Relaxed structures: Zr6RhAs2

One point defect at a time was put into Zr6RhAs2: Zr vacancy (13-fold site); N interstitial. The perfect cell has 27 atoms. Its lattice was held, and the atoms relaxed.

Zr6RhAs2 (P31m), relaxed in r2SCAN+D3(BJ)-ATM:
{"group": "P31m", "cell": {"a": 7.565, "c": 3.59}, "sites": [["As", "2b", "1/3", "2/3", 0.5001], ["Rh", "1a", 0, 0, 0.0006], ["Zr", "3c", 0, 0.256, 0.5], ["Zr", "3c", 0, 0.5856, 0.9997]]}

A neutral Zr vacancy (13-fold site) in Zr6RhAs2 (P31m), 27-atom cell, relaxed in r2SCAN:
26
Lattice="3.7947 -6.5726 -3.6044 -7.5893 0 -3.6044 3.7947 6.5726 -3.6044" pbc="T T T"
Rh -0.029 0.05 -10.716
Zr -0.947 -1.71 -9.034
Zr 1.954 -0.035 -9.034
Zr -1.068 1.849 -8.943
Rh -0.054 0.094 -7.293
Zr -2.22 -3.867 -7.208
Zr -3.186 -0.034 -7.217
Zr 4.459 -0.011 -7.208
Zr 1.622 2.742 -7.217
Zr 1.589 -2.753 -7.092
Zr -0.952 -1.63 -5.461
Zr 1.887 0.009 -5.461
Zr -1.034 1.791 -5.484
As -0.023 -4.408 -5.41
As -3.737 -2.167 -5.424
As 3.829 -2.184 -5.41
As -3.849 2.133 -5.397
As 3.745 2.153 -5.424
As 0.077 4.4 -5.397
Zr -5.653 -0.083 -5.296
Zr 2.898 4.854 -5.296
Zr 1.585 -2.745 -3.755
Rh 0.033 -0.057 -3.586
Zr -3.06 0.026 -3.603
Zr 1.508 2.663 -3.603
Zr -0.948 1.643 -1.819

A neutral Zr vacancy (13-fold site) in Zr6RhAs2 (P31m), 27-atom cell, relaxed in PBEsol:
26
Lattice="3.7588 -6.5105 -3.5586 -7.5177 0 -3.5586 3.7588 6.5105 -3.5586" pbc="T T T"
Rh -0.037 0.065 -10.583
Zr -0.944 -1.707 -8.927
Zr 1.95 -0.036 -8.927
Zr -1.057 1.83 -8.811
Rh -0.041 0.071 -7.194
Zr -2.196 -3.827 -7.111
Zr -3.151 -0.042 -7.127
Zr 4.412 -0.012 -7.111
Zr 1.612 2.708 -7.127
Zr 1.572 -2.723 -7.039
Zr 2.806 -4.861 -5.352
Zr -0.944 -1.634 -5.378
Zr 1.887 0 -5.378
Zr -1.026 1.778 -5.426
As -0.013 -4.362 -5.342
As -3.708 -2.15 -5.343
As 3.784 -2.17 -5.342
As -3.808 2.118 -5.342
As 3.716 2.136 -5.343
As 0.07 4.357 -5.342
Zr -5.592 -0.079 -5.239
Zr 2.864 4.803 -5.239
Zr 1.57 -2.719 -3.665
Zr -3.04 0.029 -3.561
Zr 1.494 2.647 -3.561
Rh 0.019 -0.034 -3.546

A neutral Zr vacancy (13-fold site) in Zr6RhAs2 (P31m), 27-atom cell, relaxed in r2SCAN+D3(BJ)-ATM:
26
Lattice="3.7825 -6.5515 -3.5904 -7.5651 0 -3.5904 3.7825 6.5515 -3.5904" pbc="T T T"
Rh -0.031 0.053 -10.673
Zr -0.943 -1.709 -9
Zr 1.952 -0.038 -9
Zr -1.067 1.849 -8.903
Rh -0.052 0.09 -7.264
Zr -2.213 -3.855 -7.179
Zr -3.176 -0.034 -7.189
Zr 4.445 -0.01 -7.179
Zr 1.618 2.734 -7.189
Zr 1.585 -2.745 -7.07
Zr -1.034 1.791 -5.469
As -0.022 -4.394 -5.39
As -3.726 -2.16 -5.399
As 3.816 -2.178 -5.39
Zr -0.949 -1.629 -5.44
Zr 1.885 0.007 -5.44
As -3.837 2.127 -5.379
As 3.734 2.147 -5.399
As 0.076 4.386 -5.379
Zr -5.633 -0.086 -5.275
Zr 2.891 4.836 -5.275
Zr 1.579 -2.736 -3.735
Rh 0.031 -0.054 -3.574
Zr -3.05 0.027 -3.59
Zr 1.502 2.655 -3.59
Zr -0.947 1.641 -1.811

A neutral N interstitial in Zr6RhAs2 (P31m), 27-atom cell, relaxed in r2SCAN:
28
Lattice="3.7947 -6.5726 -3.6044 -7.5893 0 -3.6044 3.7947 6.5726 -3.6044" pbc="T T T"
Zr -0.93 -1.64 -8.98
Zr 1.937 0.014 -8.976
Zr -0.958 1.72 -8.734
Rh -3.807 -6.5 -7.188
Zr -2.345 -3.858 -7.218
Zr 1.591 -2.69 -7.224
Zr -3.15 0.013 -7.173
Zr 4.548 0.119 -7.22
Zr 1.611 2.761 -7.173
Zr -2.226 3.918 -7.156
Rh 0.049 -0.032 -7.112
As -0.05 -4.361 -5.47
As 3.858 -2.099 -5.481
Zr -0.985 -1.708 -5.423
Zr 2.021 0.029 -5.425
Zr -0.961 1.723 -5.4
As -3.823 2.216 -5.392
As 3.797 2.249 -5.36
As 0.045 4.447 -5.392
As -3.792 -2.123 -5.348
Rh 0.077 -0.079 -3.714
N 2.816 -4.688 -3.618
Zr 1.654 -2.802 -3.627
Zr -3.156 0.024 -3.623
Zr 1.611 2.77 -3.626
Zr -0.943 1.695 -2.097
Zr -0.909 -1.621 -1.819
Zr 1.908 0.006 -1.821

A neutral N interstitial in Zr6RhAs2 (P31m), 27-atom cell, relaxed in r2SCAN+D3(BJ)-ATM:
28
Lattice="3.7825 -6.5515 -3.5904 -7.5651 0 -3.5904 3.7825 6.5515 -3.5904" pbc="T T T"
Zr -0.929 -1.638 -8.945
Zr 1.935 0.014 -8.94
Zr -0.956 1.716 -8.696
Rh -3.795 -6.48 -7.158
Zr -2.338 -3.846 -7.19
Zr 1.586 -2.681 -7.195
Zr 4.534 0.119 -7.193
Zr -3.14 0.012 -7.145
Rh 0.048 -0.032 -7.084
Zr 1.606 2.752 -7.145
Zr -2.219 3.907 -7.128
As 3.845 -2.094 -5.46
As -0.048 -4.347 -5.448
Zr -0.985 -1.706 -5.403
Zr 2.018 0.03 -5.405
Zr -0.96 1.721 -5.379
As -3.811 2.208 -5.37
As 0.045 4.432 -5.371
As -3.782 -2.117 -5.327
As 3.787 2.243 -5.34
Rh 0.077 -0.08 -3.702
N 2.809 -4.67 -3.604
Zr 1.647 -2.79 -3.614
Zr -3.146 0.024 -3.609
Zr 1.606 2.76 -3.612
Zr -0.941 1.691 -2.092
Zr -0.908 -1.618 -1.812
Zr 1.904 0.007 -1.814
